Relaxed structures: PdIn

In PdIn, one In atom in 16 was replaced by Na, Hf or Ta. All runs used one cell of 32 atoms, in which the atoms and the lattice relaxed.

PdIn (Pm-3m), relaxed in BEEF-vdW (VASP):
{"group": "Pm-3m", "cell": {"a": 3.333}, "sites": [["In", "1b", 0.5, 0.5, 0.5], ["Pd", "1a", 0, 0, 0]]}

Na substituting for In in PdIn (Pm-3m), 1 in 16, relaxed in r2SCAN (our DFT code):
{"group": "Fm-3m", "cell": {"a": 13.072}, "sites": [["In", "4a", 0, 0, 0], ["In", "8c", 0.25, 0.25, 0.25], ["In", "24d", 0, 0.25, 0.25], ["In", "24e", 0, 0, 0.2552], ["Na", "4b", 0, 0, 0.5], ["Pd", "32f", 0.1239, 0.1239, 0.1239], ["Pd", "32f", 0.1292, 0.1292, 0.3708]]}

Na substituting for In in PdIn (Pm-3m), 1 in 16, relaxed in PBEsol (our DFT code):
{"group": "Fm-3m", "cell": {"a": 12.991}, "sites": [["In", "4a", 0, 0, 0], ["In", "8c", 0.25, 0.25, 0.25], ["In", "24d", 0, 0.25, 0.25], ["In", "24e", 0, 0, 0.2555], ["Na", "4b", 0, 0, 0.5], ["Pd", "32f", 0.1238, 0.1238, 0.1238], ["Pd", "32f", 0.1293, 0.1293, 0.3707]]}

Na substituting for In in PdIn (Pm-3m), 1 in 16, relaxed in BEEF-vdW (VASP):
{"group": "Fm-3m", "cell": {"a": 13.348}, "sites": [["In", "4a", 0, 0, 0], ["In", "8c", 0.25, 0.25, 0.25], ["In", "24d", 0, 0.25, 0.25], ["In", "24e", 0, 0, 0.2552], ["Na", "4b", 0, 0, 0.5], ["Pd", "32f", 0.1239, 0.1239, 0.1239], ["Pd", "32f", 0.1292, 0.1292, 0.3708]]}

Hf substituting for In in PdIn (Pm-3m), 1 in 16, relaxed in r2SCAN (our DFT code):
{"group": "Fm-3m", "cell": {"a": 13.081}, "sites": [["Hf", "4b", 0, 0, 0.5], ["In", "4a", 0, 0, 0], ["In", "8c", 0.25, 0.25, 0.25], ["In", "24d", 0, 0.25, 0.25], ["In", "24e", 0, 0, 0.2486], ["Pd", "32f", 0.1224, 0.1224, 0.3776], ["Pd", "32f", 0.1256, 0.1256, 0.1256]]}

Hf substituting for In in PdIn (Pm-3m), 1 in 16, relaxed in PBEsol (our DFT code):
{"group": "Fm-3m", "cell": {"a": 13.0}, "sites": [["Hf", "4b", 0, 0, 0.5], ["In", "4a", 0, 0, 0], ["In", "8c", 0.25, 0.25, 0.25], ["In", "24d", 0, 0.25, 0.25], ["In", "24e", 0, 0, 0.2487], ["Pd", "32f", 0.1227, 0.1227, 0.3773], ["Pd", "32f", 0.1256, 0.1256, 0.1256]]}

Hf substituting for In in PdIn (Pm-3m), 1 in 16, relaxed in BEEF-vdW (VASP):
{"group": "Fm-3m", "cell": {"a": 13.333}, "sites": [["Hf", "4b", 0, 0, 0.5], ["In", "4a", 0, 0, 0], ["In", "8c", 0.25, 0.25, 0.25], ["In", "24d", 0, 0.25, 0.25], ["In", "24e", 0, 0, 0.2486], ["Pd", "32f", 0.1215, 0.1215, 0.3785], ["Pd", "32f", 0.1255, 0.1255, 0.1255]]}

Hf substituting for In in PdIn (Pm-3m), 1 in 16, relaxed in HSE06 (our DFT code):
{"group": "Fm-3m", "cell": {"a": 13.093}, "sites": [["Hf", "4b", 0, 0, 0.5], ["In", "4a", 0, 0, 0], ["In", "8c", 0.25, 0.25, 0.25], ["In", "24d", 0, 0.25, 0.25], ["In", "24e", 0, 0, 0.248], ["Pd", "32f", 0.1222, 0.1222, 0.3778], ["Pd", "32f", 0.1257, 0.1257, 0.1257]]}

Ta substituting for In in PdIn (Pm-3m), 1 in 16, relaxed in r2SCAN (our DFT code):
{"group": "Fm-3m", "cell": {"a": 13.069}, "sites": [["In", "4a", 0, 0, 0], ["In", "8c", 0.25, 0.25, 0.25], ["In", "24d", 0, 0.25, 0.25], ["In", "24e", 0, 0, 0.2489], ["Pd", "32f", 0.1203, 0.1203, 0.3797], ["Pd", "32f", 0.1253, 0.1253, 0.1253], ["Ta", "4b", 0, 0, 0.5]]}

Ta substituting for In in PdIn (Pm-3m), 1 in 16, relaxed in PBEsol (our DFT code):
{"group": "Fm-3m", "cell": {"a": 12.988}, "sites": [["In", "4a", 0, 0, 0], ["In", "8c", 0.25, 0.25, 0.25], ["In", "24d", 0, 0.25, 0.25], ["In", "24e", 0, 0, 0.2489], ["Pd", "32f", 0.1205, 0.1205, 0.3795], ["Pd", "32f", 0.1253, 0.1253, 0.1253], ["Ta", "4b", 0, 0, 0.5]]}

Ta substituting for In in PdIn (Pm-3m), 1 in 16, relaxed in BEEF-vdW (VASP):
{"group": "Fm-3m", "cell": {"a": 13.321}, "sites": [["In", "4a", 0, 0, 0], ["In", "8c", 0.25, 0.25, 0.25], ["In", "24d", 0, 0.25, 0.25], ["In", "24e", 0, 0, 0.2489], ["Pd", "32f", 0.1196, 0.1196, 0.3804], ["Pd", "32f", 0.1253, 0.1253, 0.1253], ["Ta", "4b", 0, 0, 0.5]]}

Ta substituting for In in PdIn (Pm-3m), 1 in 16, relaxed in HSE06 (our DFT code):
{"group": "Fm-3m", "cell": {"a": 13.076}, "sites": [["In", "4a", 0, 0, 0], ["In", "8c", 0.25, 0.25, 0.25], ["In", "24d", 0, 0.25, 0.25], ["In", "24e", 0, 0, 0.2486], ["Pd", "32f", 0.1199, 0.1199, 0.3801], ["Pd", "32f", 0.1253, 0.1253, 0.1253], ["Ta", "4b", 0, 0, 0.5]]}
